Relaxed structures: In3Ga3AlAs7

One point defect at a time was put into In3Ga3AlAs7: Al-on-Ga antisite (site 2 of 3); As-on-In antisite (site 2 of 3). The perfect cell has 28 atoms. Its lattice was held, and the atoms relaxed.

In3Ga3AlAs7 (P1), relaxed in HSE06:
28
Lattice="0 -8.2855 0 -9.0564 -2.0714 -0.0042 3.8089 -4.1428 -9.3963" pbc="T T T"
As -0.689 -10.357 -8.294
As -0.689 -6.214 -8.294
Al -2.02 -12.428 -8.019
Al -2.02 -8.286 -8.019
As -6.046 -10.357 -7.156
As -6.046 -6.214 -7.156
In 1.466 -10.357 -6.771
In 1.466 -6.214 -6.771
As -2.979 -8.286 -5.733
As -2.979 -4.143 -5.733
Ga -4.327 -10.357 -5.392
Ga -4.327 -6.214 -5.392
As 0.585 -10.357 -4.312
As 0.585 -6.214 -4.312
In -0.965 -8.285 -4.022
In -0.965 -4.143 -4.022
As -5.302 -10.357 -3.105
As -5.302 -6.214 -3.105
Ga -6.638 -8.286 -2.691
Ga -6.638 -4.143 -2.691
As -1.827 -8.286 -1.551
As -1.827 -4.143 -1.551
In -3.389 -6.214 -1.285
In -3.389 -2.071 -1.285
As -7.576 -8.285 -0.383
As -7.576 -4.143 -0.383
Ga -8.939 -6.214 -0.046
Ga -8.939 -2.071 -0.046

In3Ga3AlAs7 (P1), relaxed in PBEsol:
28
Lattice="0 -8.2574 0 -9.0181 -2.0644 -0.0048 3.7921 -4.1287 -9.3603" pbc="T T T"
As -0.69 -10.322 -8.259
As -0.69 -6.193 -8.259
Al -2.016 -12.387 -7.984
Al -2.016 -8.258 -7.984
As -6.012 -10.321 -7.135
As -6.012 -6.193 -7.135
In 1.464 -10.321 -6.751
In 1.464 -6.193 -6.751
As -2.976 -8.258 -5.705
As -2.976 -4.129 -5.705
Ga -4.312 -10.322 -5.367
Ga -4.312 -6.193 -5.367
As 0.587 -10.322 -4.297
As 0.587 -6.193 -4.297
In -0.962 -8.257 -4.008
In -0.962 -4.128 -4.008
As -5.285 -10.322 -3.094
As -5.285 -6.193 -3.094
Ga -6.608 -8.258 -2.68
Ga -6.608 -4.129 -2.68
As -1.817 -8.257 -1.542
As -1.817 -4.129 -1.542
In -3.378 -6.193 -1.28
In -3.378 -2.064 -1.28
As -7.545 -8.257 -0.387
As -7.545 -4.129 -0.387
Ga -8.895 -6.193 -0.053
Ga -8.895 -2.064 -0.053

A neutral Al-on-Ga antisite (site 2 of 3) in In3Ga3AlAs7 (P1), 28-atom cell, relaxed in HSE06:
28
Lattice="0 -8.2855 0 -9.0564 -2.0714 -0.0042 3.8089 -4.1428 -9.3963" pbc="T T T"
As -0.689 -10.357 -8.295
As -0.689 -6.214 -8.295
Al -2.022 -12.428 -8.019
Al -2.02 -8.286 -8.018
As -6.046 -10.356 -7.155
As -6.046 -6.215 -7.155
In 1.466 -10.357 -6.772
In 1.463 -6.214 -6.769
As -2.979 -8.285 -5.732
As -2.977 -4.143 -5.734
Ga -4.325 -10.359 -5.391
Ga -4.326 -6.212 -5.391
As 0.586 -10.357 -4.313
As 0.589 -6.214 -4.307
In -0.965 -8.285 -4.022
In -0.965 -4.143 -4.022
As -5.306 -10.354 -3.105
As -5.306 -6.217 -3.106
Al -6.637 -8.286 -2.693
Ga -6.636 -4.143 -2.69
As -1.827 -8.285 -1.551
As -1.827 -4.143 -1.551
In -3.391 -6.214 -1.286
In -3.39 -2.072 -1.286
As -7.573 -8.285 -0.387
As -7.576 -4.143 -0.382
Ga -8.939 -6.215 -0.045
Ga -8.939 -2.07 -0.045

A neutral Al-on-Ga antisite (site 2 of 3) in In3Ga3AlAs7 (P1), 28-atom cell, relaxed in PBEsol:
28
Lattice="0 -8.2574 0 -9.0181 -2.0644 -0.0048 3.7921 -4.1287 -9.3603" pbc="T T T"
As -0.69 -10.322 -8.259
As -0.69 -6.193 -8.261
Al -2.017 -12.386 -7.985
Al -2.016 -8.258 -7.984
As -6.013 -10.32 -7.133
As -6.013 -6.195 -7.133
In 1.464 -10.322 -6.752
In 1.46 -6.193 -6.749
As -2.976 -8.258 -5.704
As -2.972 -4.128 -5.707
Ga -4.31 -10.325 -5.367
Ga -4.31 -6.19 -5.367
As 0.588 -10.322 -4.298
As 0.586 -6.193 -4.295
In -0.963 -8.258 -4.008
In -0.963 -4.128 -4.008
As -5.285 -10.324 -3.096
As -5.286 -6.191 -3.096
Al -6.607 -8.258 -2.683
Ga -6.606 -4.129 -2.68
As -1.818 -8.257 -1.542
As -1.816 -4.129 -1.541
In -3.379 -6.192 -1.28
In -3.377 -2.066 -1.281
As -7.544 -8.257 -0.387
As -7.545 -4.129 -0.387
Ga -8.895 -6.193 -0.049
Ga -8.896 -2.064 -0.05

A neutral Al-on-Ga antisite (site 2 of 3) in In3Ga3AlAs7 (P1), 28-atom cell, relaxed in r2SCAN:
28
Lattice="0 -8.2749 0 -9.0498 -2.0687 -0.0045 3.8058 -4.1374 -9.3797" pbc="T T T"
As -0.696 -10.344 -8.276
As -0.696 -6.206 -8.277
Al -2.025 -12.413 -8.003
Al -2.023 -8.275 -8.002
As -6.034 -10.342 -7.147
As -6.034 -6.207 -7.147
In 1.468 -10.344 -6.764
In 1.464 -6.206 -6.763
As -2.984 -8.275 -5.721
As -2.981 -4.137 -5.722
Ga -4.325 -10.346 -5.381
Ga -4.325 -6.204 -5.381
As 0.591 -10.343 -4.304
As 0.59 -6.206 -4.301
In -0.966 -8.275 -4.015
In -0.965 -4.137 -4.015
As -5.304 -10.343 -3.103
As -5.305 -6.207 -3.103
Al -6.633 -8.275 -2.691
Ga -6.63 -4.137 -2.687
As -1.822 -8.275 -1.542
As -1.82 -4.138 -1.542
In -3.39 -6.205 -1.283
In -3.388 -2.07 -1.283
As -7.567 -8.275 -0.388
As -7.57 -4.137 -0.385
Ga -8.928 -6.207 -0.047
Ga -8.928 -2.068 -0.048

A neutral As-on-In antisite (site 2 of 3) in In3Ga3AlAs7 (P1), 28-atom cell, relaxed in HSE06:
28
Lattice="0 -8.2855 0 -9.0564 -2.0714 -0.0042 3.8089 -4.1428 -9.3963" pbc="T T T"
Ga -5.112 -6.216 -9.397
As -0.71 -10.356 -8.328
As -0.685 -6.215 -8.309
Al -2.012 -12.431 -8.01
Al -2.047 -8.282 -8.043
As -6.069 -10.37 -7.162
As -6.109 -6.198 -7.134
In 1.407 -10.33 -6.782
In 1.446 -6.238 -6.755
As -3.041 -8.28 -5.814
As -2.989 -4.147 -5.735
Ga -4.33 -10.341 -5.425
Ga -4.349 -6.228 -5.42
As 0.589 -10.317 -4.273
As 0.593 -6.256 -4.253
As -0.926 -8.286 -3.993
In -0.983 -4.144 -4.012
As -5.275 -10.352 -3.115
As -5.294 -6.218 -3.113
Ga -6.605 -8.294 -2.652
Ga -6.606 -4.133 -2.678
As -1.746 -8.285 -1.568
As -1.817 -4.147 -1.541
In -3.367 -6.228 -1.308
In -3.359 -2.061 -1.298
As -7.573 -8.287 -0.359
As -7.58 -4.141 -0.4
Ga -8.932 -6.212 -0.039

A neutral As-on-In antisite (site 2 of 3) in In3Ga3AlAs7 (P1), 28-atom cell, relaxed in PBEsol:
28
Lattice="0 -8.2574 0 -9.0181 -2.0644 -0.0048 3.7921 -4.1287 -9.3603" pbc="T T T"
As -0.705 -10.322 -8.288
As -0.684 -6.192 -8.271
Al -2.01 -12.389 -7.977
Al -2.03 -8.254 -8.004
As -6.021 -10.328 -7.135
As -6.061 -6.184 -7.12
In 1.422 -10.298 -6.763
In 1.448 -6.213 -6.738
As -3.011 -8.251 -5.76
As -2.982 -4.133 -5.706
Ga -4.309 -10.312 -5.386
Ga -4.331 -6.2 -5.386
As 0.586 -10.29 -4.272
As 0.587 -6.23 -4.254
As -0.94 -8.26 -3.992
In -0.979 -4.13 -3.996
As -5.263 -10.318 -3.1
As -5.29 -6.196 -3.103
Ga -6.588 -4.117 -2.67
Ga -6.588 -8.268 -2.649
As -1.757 -8.256 -1.56
As -1.809 -4.133 -1.529
In -3.365 -6.204 -1.304
In -3.353 -2.056 -1.291
As -7.543 -8.259 -0.368
As -7.547 -4.127 -0.397
Ga -8.887 -6.191 -0.044
Ga -8.88 -2.066 -0.019

A neutral As-on-In antisite (site 2 of 3) in In3Ga3AlAs7 (P1), 28-atom cell, relaxed in r2SCAN:
28
Lattice="0 -8.2749 0 -9.0498 -2.0687 -0.0045 3.8058 -4.1374 -9.3797" pbc="T T T"
As -0.715 -10.343 -8.305
As -0.692 -6.207 -8.287
Al -2.016 -12.415 -7.995
Al -2.045 -8.272 -8.022
As -6.052 -10.355 -7.154
As -6.089 -6.192 -7.131
In 1.416 -10.319 -6.775
In 1.452 -6.227 -6.75
As -3.044 -8.27 -5.796
As -2.993 -4.141 -5.723
Ga -4.33 -10.331 -5.409
Ga -4.349 -6.218 -5.405
As 0.595 -10.31 -4.27
As 0.599 -6.241 -4.252
As -0.928 -8.275 -3.989
In -0.982 -4.138 -4.005
As -5.278 -10.34 -3.11
As -5.298 -6.209 -3.109
Ga -6.603 -8.283 -2.652
Ga -6.606 -4.128 -2.675
As -1.753 -8.275 -1.556
As -1.812 -4.142 -1.532
In -3.371 -6.218 -1.304
In -3.361 -2.06 -1.293
As -7.566 -8.277 -0.365
As -7.572 -4.136 -0.399
Ga -8.921 -6.204 -0.044
Ga -8.912 -2.071 -0.011
